Relaxed structures: LaIr3B2

The amount of Ba in LaIr3B2 was varied, by putting it in place of one La atom in cells of 36 and 24 atoms. In each cell the atoms and the lattice relaxed.

LaIr3B2 (P6/mmm), relaxed in r2SCAN (VASP):
{"group": "P6/mmm", "cell": {"a": 5.574, "c": 3.108}, "sites": [["B", "2c", "1/3", "2/3", 0], ["Ir", "3g", 0, 0.5, 0.5], ["La", "1a", 0, 0, 0]]}

Ba substituting for La in LaIr3B2 (P6/mmm), 16.7% Ba, relaxed in r2SCAN (VASP):
{"group": "R-3m", "cell": {"a": 9.861, "c": 17.881}, "sites": [["B", "18f", 0, 0.3333, 0], ["B", "18g", 0, 0.3336, 0.5], ["Ba", "3a", 0, 0, 0], ["Ir", "18h", 0.0002, 0.5001, 0.0834], ["Ir", "18h", 0.0038, 0.5019, 0.4173], ["Ir", "18h", 0.004, 0.502, 0.2499], ["La", "3b", 0, 0, 0.5], ["La", "6c", 0, 0, 0.1657], ["La", "6c", 0, 0, 0.3328]]}

Ba substituting for La in LaIr3B2 (P6/mmm), 16.7% Ba, relaxed in PBEsol (VASP):
{"group": "R-3m", "cell": {"a": 9.637, "c": 18.425}, "sites": [["B", "18f", 0, 0.3336, 0], ["B", "18g", 0, 0.3334, 0.5], ["Ba", "3a", 0, 0, 0], ["Ir", "18h", 0.0002, 0.5001, 0.0837], ["Ir", "18h", 0.0042, 0.5021, 0.4175], ["Ir", "18h", 0.0045, 0.5023, 0.2501], ["La", "3b", 0, 0, 0.5], ["La", "6c", 0, 0, 0.1645], ["La", "6c", 0, 0, 0.3324]]}

Ba substituting for La in LaIr3B2 (P6/mmm), 25% Ba, relaxed in r2SCAN (VASP):
{"group": "P6/mmm", "cell": {"a": 5.709, "c": 11.878}, "sites": [["B", "2c", "1/3", "2/3", 0], ["B", "2d", "1/3", "2/3", 0.5], ["B", "4h", "1/3", "2/3", 0.2497], ["Ba", "1a", 0, 0, 0], ["Ir", "6i", 0, 0.5, 0.1269], ["Ir", "6i", 0, 0.5, 0.3755], ["La", "1b", 0, 0, 0.5], ["La", "2e", 0, 0, 0.2475]]}

Ba substituting for La in LaIr3B2 (P6/mmm), 25% Ba, relaxed in PBEsol (VASP):
{"group": "P6/mmm", "cell": {"a": 5.672, "c": 11.803}, "sites": [["B", "2c", "1/3", "2/3", 0], ["B", "2d", "1/3", "2/3", 0.5], ["B", "4h", "1/3", "2/3", 0.2499], ["Ba", "1a", 0, 0, 0], ["Ir", "6i", 0, 0.5, 0.1267], ["Ir", "6i", 0, 0.5, 0.3755], ["La", "1b", 0, 0, 0.5], ["La", "2e", 0, 0, 0.2475]]}
